Crystal record: Fe4SnSi3 (R3)

Fe4SnSi3 was modelled from Ru4GeSi3 (R3; itself made from RuSi by substitution) by replacing Ru by Fe, then replacing Ge by Sn.

Method
LDA: plane-wave DFT (VASP), gave the structure
MACE-MPA-0: machine-learned potential, relaxed for itself

Computing times, on virtual CPUs of a shared server
Method | k-points | One run
LDA (VASP) | 8×8×8 | 3.2 min on 1 CPU
MACE-MPA-0 | n/a | under 1 s on 1 CPU
One run is the wall time to compute the 8-atom cell from scratch, at fixed geometry with those k-points, plus any analysis of its bands, orbitals and charges, which differs between methods.

The density of states is a broadened average over interpolated bands, and can be 20% or more from the value at the Fermi level itself. The properties listed below are for a state with no moment on Fe.

Structure
The crystal is trigonal (R3). Its primitive cell in POSCAR format:
Fe4SnSi3
1.0
-3.1713 -1.8309 -2.6798
0 3.6619 -2.6798
3.1713 -1.8309 -2.6798
Si Sn Fe
3 1 4
Direct
0.6532 0.1703 0.3372
0.3372 0.6532 0.1703
0.1703 0.3372 0.6532
0.8453 0.8453 0.8453
0.1483 0.1483 0.1483
0.3631 0.8641 0.6184
0.6184 0.3631 0.8641
0.8641 0.6184 0.3631

Stability
At 0 K, MACE-MPA-0 finds no imaginary vibration in a supercell of 64 atoms.

Properties
Method | Formation energy (eV/atom) | Volume per atom (Å³) | Bulk modulus (GPa) | Density of states at E_F (states/eV per atom)
LDA | −0.392 | 11.67 | n/a | 1.02
MACE-MPA-0 | −0.219 | 12.38 | 152 | n/a

It has no band gap in LDA, and the states at the Fermi level are mainly Fe d.